Relaxed structures: MnFe3

Films of MnFe3 with (110) faces were cut to different thicknesses. Each has the bulk's composition, and bare surfaces. The in-plane lattice was held at the bulk's, and all atoms relaxed.

The (110) surface of MnFe3 (P4/mmm), 5.9 Å film, spin-polarized, relaxed in PBEsol (doubtful):
12
Lattice="5.6223 0 0 0 3.9122 0 0 0 16.9123" pbc="T T F"
Fe 0 0 6.493
Fe 1.389 1.956 6.483
Fe 4.234 1.956 6.483
Mn 2.811 0 6.62
Fe 1.342 0 8.456
Fe 4.28 0 8.456
Fe 0 1.956 8.456
Mn 2.811 1.956 8.456
Mn 2.811 0 10.292
Fe 0 0 10.419
Fe 1.389 1.956 10.429
Fe 4.234 1.956 10.429

The (110) surface of MnFe3 (P4/mmm), 7.8 Å film, spin-polarized, relaxed in PBEsol:
16
Lattice="5.6223 0 0 0 3.9122 0 0 0 18.8684" pbc="T T F"
Fe 0 0 6.521
Mn 2.811 0 6.537
Fe 1.418 1.956 6.547
Fe 4.205 1.956 6.547
Fe 1.409 0 8.466
Fe 4.213 0 8.466
Fe 0 1.956 8.455
Mn 2.811 1.956 8.478
Fe 0 0 10.413
Mn 2.811 0 10.391
Fe 1.409 1.956 10.402
Fe 4.213 1.956 10.402
Fe 1.418 0 12.321
Fe 4.205 0 12.321
Fe 0 1.956 12.348
Mn 2.811 1.956 12.331
